Relaxed structures: LaSe

Films of LaSe with (110) faces were cut to different thicknesses. Each has the bulk's composition, and bare surfaces. The in-plane lattice was held at the bulk's, and all atoms relaxed.

LaSe (Fm-3m), relaxed in r2SCAN (VASP):
{"group": "Fm-3m", "cell": {"a": 6.103}, "sites": [["La", "4a", 0, 0, 0], ["Se", "4b", 0, 0, 0.5]]}

The (110) surface of LaSe (Fm-3m), 6.4 Å film, relaxed in r2SCAN (VASP):
6
Lattice="4.3154 0 0 0 6.1029 0 0 0 17.2562" pbc="T T F"
Se 2.158 0 6.429
La 2.158 3.051 6.697
La 0 0 8.628
Se 0 3.051 8.628
La 2.158 3.051 10.559
Se 2.158 0 10.827

The (110) surface of LaSe (Fm-3m), 6.4 Å film, relaxed in PBEsol (Quantum ESPRESSO):
6
Lattice="4.257 0 0 0 6.0204 0 0 0 17.2562" pbc="T T F"
Se 2.129 0 6.447
La 2.129 3.01 6.711
La 0 0 8.628
Se 0 3.01 8.628
La 2.129 3.01 10.545
Se 2.129 0 10.809

The (110) surface of LaSe (Fm-3m), 8.5 Å film, relaxed in r2SCAN (VASP):
8
Lattice="4.3154 0 0 0 6.1029 0 0 0 19.3843" pbc="T T F"
Se 2.158 0 6.394
La 2.158 3.051 6.687
La 0 0 8.589
Se 0 3.051 8.654
Se 2.158 0 10.73
La 2.158 3.051 10.795
La 0 0 12.697
Se 0 3.051 12.99

The (110) surface of LaSe (Fm-3m), 10.6 Å film, relaxed in r2SCAN (VASP):
10
Lattice="4.3154 0 0 0 6.1029 0 0 0 21.5123" pbc="T T F"
Se 2.158 0 6.379
La 2.158 3.051 6.679
La 0 0 8.512
Se 0 3.051 8.634
Se 2.158 0 10.756
La 2.158 3.051 10.756
Se 0 3.051 12.878
La 0 0 13.001
La 2.158 3.051 14.834
Se 2.158 0 15.133

The (110) surface of LaSe (Fm-3m), 10.6 Å film, relaxed in PBEsol (Quantum ESPRESSO):
10
Lattice="4.257 0 0 0 6.0204 0 0 0 21.5123" pbc="T T F"
Se 2.129 0 6.428
La 2.129 3.01 6.733
La 0 0 8.559
Se 0 3.01 8.663
Se 2.129 0 10.756
La 2.129 3.01 10.756
Se 0 3.01 12.849
La 0 0 12.954
La 2.129 3.01 14.779
Se 2.129 0 15.084

The (110) surface of LaSe (Fm-3m), 12.8 Å film, relaxed in r2SCAN (VASP):
12
Lattice="4.3154 0 0 0 6.1029 0 0 0 23.6404" pbc="T T F"
Se 2.158 0 6.371
La 2.158 3.051 6.67
La 0 0 8.519
Se 0 3.051 8.62
Se 2.158 0 10.736
La 2.158 3.051 10.704
La 0 0 12.936
Se 0 3.051 12.904
Se 2.158 0 15.02
La 2.158 3.051 15.122
La 0 0 16.971
Se 0 3.051 17.27
